Relaxed structures: Sn4SiGe3

Biaxial strain was applied to Sn4SiGe3 in the (0001) plane. Positive strain is tensile. The atoms and the rest of the lattice relaxed, so that the only stress is the imposed one.

Sn4SiGe3 (P3m1), relaxed in PBEsol (GPAW):
{"group": "P3m1", "cell": {"a": 4.294, "c": 14.055}, "sites": [["Ge", "1a", 0, 0, 0.9068], ["Ge", "1b", "1/3", "2/3", 0.6544], ["Ge", "1c", "2/3", "1/3", 0.1576], ["Si", "1a", 0, 0, 0.4064], ["Sn", "1a", 0, 0, 0.0942], ["Sn", "1a", 0, 0, 0.5907], ["Sn", "1b", "1/3", "2/3", 0.8432], ["Sn", "1c", "2/3", "1/3", 0.3467]]}

Sn4SiGe3 (P3m1), relaxed in PBE (VASP):
{"group": "P3m1", "cell": {"a": 4.373, "c": 14.292}, "sites": [["Ge", "1a", 0, 0, 0.9067], ["Ge", "1b", "1/3", "2/3", 0.654], ["Ge", "1c", "2/3", "1/3", 0.1577], ["Si", "1a", 0, 0, 0.4062], ["Sn", "1a", 0, 0, 0.0946], ["Sn", "1a", 0, 0, 0.5904], ["Sn", "1b", "1/3", "2/3", 0.8432], ["Sn", "1c", "2/3", "1/3", 0.3472]]}

Sn4SiGe3 (P3m1), -1.5% biaxial strain in the (0001) plane, relaxed in PBEsol (GPAW):
{"group": "P3m1", "cell": {"a": 4.231, "c": 14.156}, "sites": [["Ge", "1a", 0, 0, 0.9076], ["Ge", "1b", "1/3", "2/3", 0.6553], ["Ge", "1c", "2/3", "1/3", 0.1585], ["Si", "1a", 0, 0, 0.4071], ["Sn", "1a", 0, 0, 0.0934], ["Sn", "1a", 0, 0, 0.59], ["Sn", "1b", "1/3", "2/3", 0.8423], ["Sn", "1c", "2/3", "1/3", 0.3459]]}

Sn4SiGe3 (P3m1), -1.5% biaxial strain in the (0001) plane, relaxed in PBE (VASP):
{"group": "P3m1", "cell": {"a": 4.306, "c": 14.401}, "sites": [["Ge", "1a", 0, 0, 0.9075], ["Ge", "1b", "1/3", "2/3", 0.6549], ["Ge", "1c", "2/3", "1/3", 0.1586], ["Si", "1a", 0, 0, 0.4072], ["Sn", "1a", 0, 0, 0.0936], ["Sn", "1a", 0, 0, 0.5897], ["Sn", "1b", "1/3", "2/3", 0.8422], ["Sn", "1c", "2/3", "1/3", 0.3463]]}

Sn4SiGe3 (P3m1), -1.5% biaxial strain in the (0001) plane, relaxed in r2SCAN (VASP):
{"group": "P3m1", "cell": {"a": 4.244, "c": 14.223}, "sites": [["Ge", "1a", 0, 0, 0.9076], ["Ge", "1b", "1/3", "2/3", 0.6555], ["Ge", "1c", "2/3", "1/3", 0.1582], ["Si", "1a", 0, 0, 0.4072], ["Sn", "1a", 0, 0, 0.0933], ["Sn", "1a", 0, 0, 0.5903], ["Sn", "1b", "1/3", "2/3", 0.8424], ["Sn", "1c", "2/3", "1/3", 0.3454]]}

Sn4SiGe3 (P3m1), +1.5% biaxial strain in the (0001) plane, relaxed in PBEsol (GPAW):
{"group": "P3m1", "cell": {"a": 4.36, "c": 13.946}, "sites": [["Ge", "1a", 0, 0, 0.906], ["Ge", "1b", "1/3", "2/3", 0.6534], ["Ge", "1c", "2/3", "1/3", 0.1565], ["Si", "1a", 0, 0, 0.4053], ["Sn", "1a", 0, 0, 0.0954], ["Sn", "1a", 0, 0, 0.5915], ["Sn", "1b", "1/3", "2/3", 0.8443], ["Sn", "1c", "2/3", "1/3", 0.3477]]}

Sn4SiGe3 (P3m1), +1.5% biaxial strain in the (0001) plane, relaxed in PBE (VASP):
{"group": "P3m1", "cell": {"a": 4.437, "c": 14.201}, "sites": [["Ge", "1a", 0, 0, 0.906], ["Ge", "1b", "1/3", "2/3", 0.6531], ["Ge", "1c", "2/3", "1/3", 0.1568], ["Si", "1a", 0, 0, 0.4055], ["Sn", "1a", 0, 0, 0.0954], ["Sn", "1a", 0, 0, 0.5911], ["Sn", "1b", "1/3", "2/3", 0.844], ["Sn", "1c", "2/3", "1/3", 0.348]]}

Sn4SiGe3 (P3m1), +1.5% biaxial strain in the (0001) plane, relaxed in r2SCAN (VASP):
{"group": "P3m1", "cell": {"a": 4.373, "c": 14.042}, "sites": [["Ge", "1a", 0, 0, 0.9059], ["Ge", "1b", "1/3", "2/3", 0.6538], ["Ge", "1c", "2/3", "1/3", 0.1565], ["Si", "1a", 0, 0, 0.4059], ["Sn", "1a", 0, 0, 0.0948], ["Sn", "1a", 0, 0, 0.5919], ["Sn", "1b", "1/3", "2/3", 0.8441], ["Sn", "1c", "2/3", "1/3", 0.3471]]}

Sn4SiGe3 (P3m1), +3% biaxial strain in the (0001) plane, relaxed in PBEsol (GPAW):
{"group": "P3m1", "cell": {"a": 4.424, "c": 13.854}, "sites": [["Ge", "1a", 0, 0, 0.905], ["Ge", "1b", "1/3", "2/3", 0.6524], ["Ge", "1c", "2/3", "1/3", 0.1556], ["Si", "1a", 0, 0, 0.4048], ["Sn", "1a", 0, 0, 0.096], ["Sn", "1a", 0, 0, 0.5925], ["Sn", "1b", "1/3", "2/3", 0.8451], ["Sn", "1c", "2/3", "1/3", 0.3486]]}

Sn4SiGe3 (P3m1), +3% biaxial strain in the (0001) plane, relaxed in PBE (VASP):
{"group": "P3m1", "cell": {"a": 4.503, "c": 14.119}, "sites": [["Ge", "1a", 0, 0, 0.9051], ["Ge", "1b", "1/3", "2/3", 0.6523], ["Ge", "1c", "2/3", "1/3", 0.1559], ["Si", "1a", 0, 0, 0.4051], ["Sn", "1a", 0, 0, 0.096], ["Sn", "1a", 0, 0, 0.592], ["Sn", "1b", "1/3", "2/3", 0.8448], ["Sn", "1c", "2/3", "1/3", 0.3488]]}

Sn4SiGe3 (P3m1), +3% biaxial strain in the (0001) plane, relaxed in r2SCAN (VASP):
{"group": "P3m1", "cell": {"a": 4.438, "c": 13.958}, "sites": [["Ge", "1a", 0, 0, 0.9055], ["Ge", "1b", "1/3", "2/3", 0.6531], ["Ge", "1c", "2/3", "1/3", 0.1556], ["Si", "1a", 0, 0, 0.4051], ["Sn", "1a", 0, 0, 0.0957], ["Sn", "1a", 0, 0, 0.5923], ["Sn", "1b", "1/3", "2/3", 0.845], ["Sn", "1c", "2/3", "1/3", 0.3477]]}

Sn4SiGe3 (P3m1), +3% biaxial strain in the (0001) plane, other dimensions held, relaxed in PBEsol (GPAW):
{"group": "P3m1", "cell": {"a": 4.424, "c": 14.058}, "sites": [["Ge", "1a", 0, 0, 0.9057], ["Ge", "1b", "1/3", "2/3", 0.653], ["Ge", "1c", "2/3", "1/3", 0.1563], ["Si", "1a", 0, 0, 0.4054], ["Sn", "1a", 0, 0, 0.0954], ["Sn", "1a", 0, 0, 0.5918], ["Sn", "1b", "1/3", "2/3", 0.8444], ["Sn", "1c", "2/3", "1/3", 0.348]]}

Sn4SiGe3 (P3m1), +3% biaxial strain in the (0001) plane, other dimensions held, relaxed in PBE (VASP):
{"group": "P3m1", "cell": {"a": 4.503, "c": 14.28}, "sites": [["Ge", "1a", 0, 0, 0.9056], ["Ge", "1b", "1/3", "2/3", 0.6527], ["Ge", "1c", "2/3", "1/3", 0.1565], ["Si", "1a", 0, 0, 0.4055], ["Sn", "1a", 0, 0, 0.0955], ["Sn", "1a", 0, 0, 0.5915], ["Sn", "1b", "1/3", "2/3", 0.8442], ["Sn", "1c", "2/3", "1/3", 0.3484]]}

Sn4SiGe3 (P3m1), +3% biaxial strain in the (0001) plane, other dimensions held, relaxed in r2SCAN (VASP):
{"group": "P3m1", "cell": {"a": 4.438, "c": 14.135}, "sites": [["Ge", "1a", 0, 0, 0.9059], ["Ge", "1b", "1/3", "2/3", 0.6535], ["Ge", "1c", "2/3", "1/3", 0.1561], ["Si", "1a", 0, 0, 0.4056], ["Sn", "1a", 0, 0, 0.0952], ["Sn", "1a", 0, 0, 0.5918], ["Sn", "1b", "1/3", "2/3", 0.8445], ["Sn", "1c", "2/3", "1/3", 0.3473]]}
